Relaxed structures: AgIn5

Films of AgIn5 with (010) faces were cut to different thicknesses. Each has the bulk's composition, and bare surfaces. The in-plane lattice was held at the bulk's, and all atoms relaxed.

AgIn5 (Cmmm), relaxed in r2SCAN+D3(BJ):
{"group": "Cmmm", "cell": {"a": 4.536, "b": 13.823, "c": 4.536}, "sites": [["Ag", "2a", 0, 0, 0], ["In", "2c", 0, 0.5, 0.5], ["In", "4i", 0, 0.3399, 0], ["In", "4j", 0, 0.1602, 0.5]]}

The (010) surface of AgIn5 (Cmmm), 6.5 Å film, relaxed in r2SCAN:
6
Lattice="4.572 0 0 0 4.5697 0 0 0 17.2505" pbc="T T F"
In 0 0 6.383
In 2.286 2.285 6.383
In 2.286 0 8.625
Ag 0 2.285 8.625
In 0 0 10.868
In 2.286 2.285 10.867

The (010) surface of AgIn5 (Cmmm), 6.5 Å film, relaxed in PBEsol:
6
Lattice="4.5291 0 0 0 4.5254 0 0 0 17.2505" pbc="T T F"
In 0 0 6.41
In 2.265 2.263 6.408
In 2.265 0 8.625
Ag 0 2.263 8.625
In 0 0 10.841
In 2.265 2.263 10.843

The (010) surface of AgIn5 (Cmmm), 6.5 Å film, relaxed in r2SCAN+D3(BJ):
6
Lattice="4.5358 0 0 0 4.5358 0 0 0 17.2505" pbc="T T F"
In 0 0 6.352
In 2.268 2.268 6.352
In 2.268 0 8.625
Ag 0 2.268 8.625
In 0 0 10.899
In 2.268 2.268 10.899

The (010) surface of AgIn5 (Cmmm), 13.1 Å film, relaxed in r2SCAN:
12
Lattice="4.572 0 0 0 4.5697 0 0 0 23.7815" pbc="T T F"
In 0 0 6.114
In 2.286 2.285 6.219
In 2.286 0 8.444
Ag 0 2.285 8.44
In 2.286 2.285 10.639
In 0 0 10.658
In 2.286 0 13.143
In 0 2.285 13.124
Ag 0 0 15.341
In 2.286 2.285 15.338
In 2.286 0 17.563
In 0 2.285 17.667

The (010) surface of AgIn5 (Cmmm), 13.1 Å film, relaxed in PBEsol:
12
Lattice="4.5291 0 0 0 4.5254 0 0 0 23.7815" pbc="T T F"
In 0 0 6.173
In 2.265 2.263 6.255
In 2.265 0 8.464
Ag 0 2.263 8.489
In 0 0 10.656
In 2.265 2.263 10.656
In 2.265 0 13.125
In 0 2.263 13.126
Ag 0 0 15.293
In 2.265 2.263 15.318
In 2.265 0 17.526
In 0 2.263 17.609

The (010) surface of AgIn5 (Cmmm), 13.1 Å film, relaxed in r2SCAN+D3(BJ):
12
Lattice="4.5358 0 0 0 4.5359 0 0 0 23.7815" pbc="T T F"
In 0 0 6.129
In 2.268 2.268 6.227
In 2.268 0 8.457
Ag 0 2.268 8.473
In 0 0 10.667
In 2.268 2.268 10.66
In 2.268 0 13.122
In 0 2.268 13.115
Ag 0 0 15.309
In 2.268 2.268 15.325
In 2.268 0 17.554
In 0 2.268 17.653

The (010) surface of AgIn5 (Cmmm), 19.6 Å film, relaxed in r2SCAN:
18
Lattice="4.572 0 0 0 4.5697 0 0 0 30.3125" pbc="T T F"
In 0 0 6.032
In 2.286 2.285 6.046
In 2.286 0 8.291
Ag 0 2.285 8.301
In 0 0 10.495
In 2.286 2.285 10.516
In 2.286 0 12.954
In 0 2.285 12.956
Ag 0 0 15.156
In 2.286 2.285 15.156
In 2.286 0 17.359
In 0 2.285 17.356
In 0 0 19.818
In 2.286 2.285 19.797
In 2.286 0 22.022
Ag 0 2.285 22.012
In 0 0 24.28
In 2.286 2.285 24.266

The (010) surface of AgIn5 (Cmmm), 19.6 Å film, relaxed in PBEsol:
18
Lattice="4.5291 0 0 0 4.5254 0 0 0 30.3125" pbc="T T F"
In 0 0 6.101
In 2.265 2.263 6.112
In 2.265 0 8.334
Ag 0 2.263 8.367
In 0 0 10.519
In 2.265 2.263 10.543
In 2.265 0 12.965
In 0 2.263 12.98
Ag 0 0 15.156
In 2.265 2.263 15.156
In 2.265 0 17.348
In 0 2.263 17.332
In 0 0 19.793
In 2.265 2.263 19.77
Ag 0 2.263 21.946
In 2.265 0 21.979
In 0 0 24.212
In 2.265 2.263 24.2

The (010) surface of AgIn5 (Cmmm), 19.6 Å film, relaxed in r2SCAN+D3(BJ):
18
Lattice="4.5358 0 0 0 4.5359 0 0 0 30.3125" pbc="T T F"
In 0 0 6.065
In 2.268 2.268 6.08
In 2.268 0 8.327
Ag 0 2.268 8.363
In 0 0 10.532
In 2.268 2.268 10.549
In 2.268 0 12.965
In 0 2.268 12.971
Ag 0 0 15.156
In 2.268 2.268 15.156
In 2.268 0 17.348
In 0 2.268 17.341
In 0 0 19.78
In 2.268 2.268 19.763
Ag 0 2.268 21.95
In 2.268 0 21.985
In 0 0 24.248
In 2.268 2.268 24.232
